Relaxed structures: Hf3Ta2S3Se7

In Hf3Ta2S3Se7, one Se atom in 21 (site 4 of 7) was replaced by Cl, Sb or I. All runs used one cell of 45 atoms, in which the atoms and the lattice relaxed.

Hf3Ta2S3Se7 (P3m1), relaxed in HSE06+D3(BJ):
{"group": "P3m1", "cell": {"a": 3.554, "c": 29.444}, "sites": [["Hf", "1a", 0, 0, 0.3965], ["Hf", "1a", 0, 0, 0.6024], ["Hf", "1a", 0, 0, 0.9955], ["S", "1b", "1/3", "2/3", 0.2487], ["S", "1b", "1/3", "2/3", 0.8544], ["S", "1c", "2/3", "1/3", 0.9466], ["Se", "1b", "1/3", "2/3", 0.0516], ["Se", "1b", "1/3", "2/3", 0.452], ["Se", "1b", "1/3", "2/3", 0.658], ["Se", "1c", "2/3", "1/3", 0.1464], ["Se", "1c", "2/3", "1/3", 0.3412], ["Se", "1c", "2/3", "1/3", 0.5471], ["Se", "1c", "2/3", "1/3", 0.7521], ["Ta", "1a", 0, 0, 0.2009], ["Ta", "1a", 0, 0, 0.8066]]}

Cl substituting for Se (site 4 of 7) in Hf3Ta2S3Se7 (P3m1), 1 in 21, relaxed in r2SCAN+D3(BJ):
{"group": "P31m", "cell": {"a": 6.234, "c": 30.646}, "sites": [["Cl", "1a", 0, 0, 0.4466], ["Hf", "3c", 0, 0.6533, 0.3971], ["Hf", "3c", 0, 0.6666, 0.6038], ["Hf", "3c", 0, 0.6667, 0.005], ["S", "1a", 0, 0, 0.0515], ["S", "2b", "1/3", "2/3", 0.0515], ["S", "3c", 0, 0.3332, 0.1473], ["S", "3c", 0, 0.3333, 0.7536], ["Se", "1a", 0, 0, 0.2449], ["Se", "1a", 0, 0, 0.6566], ["Se", "1a", 0, 0, 0.8513], ["Se", "2b", "1/3", "2/3", 0.245], ["Se", "2b", "1/3", "2/3", 0.4516], ["Se", "2b", "1/3", "2/3", 0.6566], ["Se", "2b", "1/3", "2/3", 0.8513], ["Se", "3c", 0, 0.3282, 0.3448], ["Se", "3c", 0, 0.3331, 0.5508], ["Se", "3c", 0, 0.3333, 0.9514], ["Ta", "3c", 0, 0.6663, 0.1928], ["Ta", "3c", 0, 0.6666, 0.7991]]}

Cl substituting for Se (site 4 of 7) in Hf3Ta2S3Se7 (P3m1), 1 in 21, relaxed in rVV10:
{"group": "P31m", "cell": {"a": 6.313, "c": 30.667}, "sites": [["Cl", "1a", 0, 0, 0.5528], ["Hf", "3c", 0, 0.3333, 0.9947], ["Hf", "3c", 0, 0.3335, 0.3962], ["Hf", "3c", 0, 0.348, 0.603], ["S", "1a", 0, 0, 0.9477], ["S", "2b", "1/3", "2/3", 0.9477], ["S", "3c", 0, 0.6667, 0.247], ["S", "3c", 0, 0.6668, 0.8536], ["Se", "1a", 0, 0, 0.1477], ["Se", "1a", 0, 0, 0.3425], ["Se", "1a", 0, 0, 0.7544], ["Se", "2b", "1/3", "2/3", 0.1477], ["Se", "2b", "1/3", "2/3", 0.3424], ["Se", "2b", "1/3", "2/3", 0.5473], ["Se", "2b", "1/3", "2/3", 0.7543], ["Se", "3c", 0, 0.6667, 0.0493], ["Se", "3c", 0, 0.667, 0.4502], ["Se", "3c", 0, 0.6723, 0.6562], ["Ta", "3c", 0, 0.3334, 0.201], ["Ta", "3c", 0, 0.3337, 0.8077]]}

Cl substituting for Se (site 4 of 7) in Hf3Ta2S3Se7 (P3m1), 1 in 21, relaxed in HSE06+D3(BJ):
{"group": "P31m", "cell": {"a": 6.136, "c": 29.523}, "sites": [["Cl", "1a", 0, 0, 0.5513], ["Hf", "3c", 0, 0.3333, 0.9954], ["Hf", "3c", 0, 0.3335, 0.396], ["Hf", "3c", 0, 0.3451, 0.6032], ["S", "1a", 0, 0, 0.9464], ["S", "2b", "1/3", "2/3", 0.9464], ["S", "3c", 0, 0.6665, 0.2485], ["S", "3c", 0, 0.6667, 0.8547], ["Se", "1a", 0, 0, 0.1461], ["Se", "1a", 0, 0, 0.3407], ["Se", "1a", 0, 0, 0.7525], ["Se", "2b", "1/3", "2/3", 0.1462], ["Se", "2b", "1/3", "2/3", 0.3407], ["Se", "2b", "1/3", "2/3", 0.5462], ["Se", "2b", "1/3", "2/3", 0.7523], ["Se", "3c", 0, 0.6667, 0.0515], ["Se", "3c", 0, 0.6669, 0.4516], ["Se", "3c", 0, 0.6716, 0.6581], ["Ta", "3c", 0, 0.3331, 0.2007], ["Ta", "3c", 0, 0.3334, 0.8069]]}

Sb substituting for Se (site 4 of 7) in Hf3Ta2S3Se7 (P3m1), 1 in 21, relaxed in r2SCAN+D3(BJ):
{"group": "P31m", "cell": {"a": 6.24, "c": 30.795}, "sites": [["Hf", "3c", 0, 0.6666, 0.3947], ["Hf", "3c", 0, 0.6667, 0.0047], ["Hf", "3c", 0, 0.6667, 0.6055], ["S", "1a", 0, 0, 0.0509], ["S", "2b", "1/3", "2/3", 0.0509], ["S", "3c", 0, 0.3334, 0.7546], ["S", "3c", 0, 0.3336, 0.1464], ["Sb", "1a", 0, 0, 0.4591], ["Se", "1a", 0, 0, 0.2435], ["Se", "1a", 0, 0, 0.658], ["Se", "1a", 0, 0, 0.8517], ["Se", "2b", "1/3", "2/3", 0.2434], ["Se", "2b", "1/3", "2/3", 0.4487], ["Se", "2b", "1/3", "2/3", 0.6581], ["Se", "2b", "1/3", "2/3", 0.8517], ["Se", "3c", 0, 0.3333, 0.9514], ["Se", "3c", 0, 0.3334, 0.5528], ["Se", "3c", 0, 0.3346, 0.3422], ["Ta", "3c", 0, 0.6669, 0.7998], ["Ta", "3c", 0, 0.6669, 0.1916]]}

Sb substituting for Se (site 4 of 7) in Hf3Ta2S3Se7 (P3m1), 1 in 21, relaxed in rVV10:
{"group": "P31m", "cell": {"a": 6.316, "c": 30.87}, "sites": [["Hf", "3c", 0, 0.3333, 0.394], ["Hf", "3c", 0, 0.3333, 0.995], ["Hf", "3c", 0, 0.3334, 0.6058], ["S", "1a", 0, 0, 0.9484], ["S", "2b", "1/3", "2/3", 0.9484], ["S", "3c", 0, 0.6666, 0.2457], ["S", "3c", 0, 0.6669, 0.8548], ["Sb", "1a", 0, 0, 0.5401], ["Se", "1a", 0, 0, 0.147], ["Se", "1a", 0, 0, 0.3406], ["Se", "1a", 0, 0, 0.7563], ["Se", "2b", "1/3", "2/3", 0.1471], ["Se", "2b", "1/3", "2/3", 0.3405], ["Se", "2b", "1/3", "2/3", 0.5508], ["Se", "2b", "1/3", "2/3", 0.7562], ["Se", "3c", 0, 0.6651, 0.6591], ["Se", "3c", 0, 0.6664, 0.4476], ["Se", "3c", 0, 0.6667, 0.0493], ["Ta", "3c", 0, 0.3331, 0.2], ["Ta", "3c", 0, 0.3342, 0.8092]]}

Sb substituting for Se (site 4 of 7) in Hf3Ta2S3Se7 (P3m1), 1 in 21, relaxed in HSE06+D3(BJ):
{"group": "P31m", "cell": {"a": 6.137, "c": 29.603}, "sites": [["Hf", "3c", 0, 0.3332, 0.395], ["Hf", "3c", 0, 0.3333, 0.9957], ["Hf", "3c", 0, 0.3337, 0.6048], ["S", "1a", 0, 0, 0.9469], ["S", "2b", "1/3", "2/3", 0.9469], ["S", "3c", 0, 0.6665, 0.248], ["S", "3c", 0, 0.6669, 0.8554], ["Sb", "1a", 0, 0, 0.538], ["Se", "1a", 0, 0, 0.1459], ["Se", "1a", 0, 0, 0.3399], ["Se", "1a", 0, 0, 0.7534], ["Se", "2b", "1/3", "2/3", 0.146], ["Se", "2b", "1/3", "2/3", 0.3397], ["Se", "2b", "1/3", "2/3", 0.5481], ["Se", "2b", "1/3", "2/3", 0.7534], ["Se", "3c", 0, 0.6651, 0.66], ["Se", "3c", 0, 0.6667, 0.0516], ["Se", "3c", 0, 0.6669, 0.4505], ["Ta", "3c", 0, 0.3329, 0.2004], ["Ta", "3c", 0, 0.3341, 0.8077]]}

I substituting for Se (site 4 of 7) in Hf3Ta2S3Se7 (P3m1), 1 in 21, relaxed in r2SCAN+D3(BJ):
{"group": "P31m", "cell": {"a": 6.253, "c": 30.864}, "sites": [["Hf", "3c", 0, 0.333, 0.393], ["Hf", "3c", 0, 0.3333, 0.9952], ["Hf", "3c", 0, 0.3482, 0.6071], ["I", "1a", 0, 0, 0.5435], ["S", "1a", 0, 0, 0.9492], ["S", "2b", "1/3", "2/3", 0.9492], ["S", "3c", 0, 0.6667, 0.2444], ["S", "3c", 0, 0.6668, 0.854], ["Se", "1a", 0, 0, 0.1477], ["Se", "1a", 0, 0, 0.3408], ["Se", "1a", 0, 0, 0.7575], ["Se", "2b", "1/3", "2/3", 0.1477], ["Se", "2b", "1/3", "2/3", 0.3408], ["Se", "2b", "1/3", "2/3", 0.5532], ["Se", "2b", "1/3", "2/3", 0.7573], ["Se", "3c", 0, 0.6653, 0.4456], ["Se", "3c", 0, "2/3", 0.0483], ["Se", "3c", 0, 0.6736, 0.6586], ["Ta", "3c", 0, 0.3333, 0.1994], ["Ta", "3c", 0, 0.3337, 0.8091]]}

I substituting for Se (site 4 of 7) in Hf3Ta2S3Se7 (P3m1), 1 in 21, relaxed in rVV10:
{"group": "P31m", "cell": {"a": 6.334, "c": 30.873}, "sites": [["Hf", "3c", 0, 0.3329, 0.393], ["Hf", "3c", 0, 0.3333, 0.9949], ["Hf", "3c", 0, 0.3495, 0.6071], ["I", "1a", 0, 0, 0.5427], ["S", "1a", 0, 0, 0.9485], ["S", "2b", "1/3", "2/3", 0.9485], ["S", "3c", 0, 0.6665, 0.855], ["S", "3c", 0, 0.6667, 0.245], ["Se", "1a", 0, 0, 0.1467], ["Se", "1a", 0, 0, 0.3398], ["Se", "1a", 0, 0, 0.7568], ["Se", "2b", "1/3", "2/3", 0.1467], ["Se", "2b", "1/3", "2/3", 0.3399], ["Se", "2b", "1/3", "2/3", 0.552], ["Se", "2b", "1/3", "2/3", 0.7567], ["Se", "3c", 0, 0.6649, 0.4466], ["Se", "3c", 0, 0.6667, 0.0491], ["Se", "3c", 0, 0.6742, 0.6595], ["Ta", "3c", 0, 0.3333, 0.8096], ["Ta", "3c", 0, 0.3333, 0.1995]]}

I substituting for Se (site 4 of 7) in Hf3Ta2S3Se7 (P3m1), 1 in 21, relaxed in HSE06+D3(BJ):
{"group": "P31m", "cell": {"a": 6.153, "c": 29.72}, "sites": [["Hf", "3c", 0, 0.6532, 0.607], ["Hf", "3c", 0, "2/3", 0.9956], ["Hf", "3c", 0, 0.6672, 0.3932], ["I", "1a", 0, 0, 0.5416], ["S", "1a", 0, 0, 0.9471], ["S", "2b", "1/3", "2/3", 0.9471], ["S", "3c", 0, 0.3331, 0.8558], ["S", "3c", 0, 0.3334, 0.2468], ["Se", "1a", 0, 0, 0.1454], ["Se", "1a", 0, 0, 0.3384], ["Se", "1a", 0, 0, 0.7546], ["Se", "2b", "1/3", "2/3", 0.1454], ["Se", "2b", "1/3", "2/3", 0.3385], ["Se", "2b", "1/3", "2/3", 0.5503], ["Se", "2b", "1/3", "2/3", 0.7544], ["Se", "3c", 0, 0.3268, 0.6612], ["Se", "3c", 0, 0.3333, 0.0512], ["Se", "3c", 0, 0.3356, 0.4484], ["Ta", "3c", 0, 0.6662, 0.8085], ["Ta", "3c", 0, 0.6668, 0.1994]]}
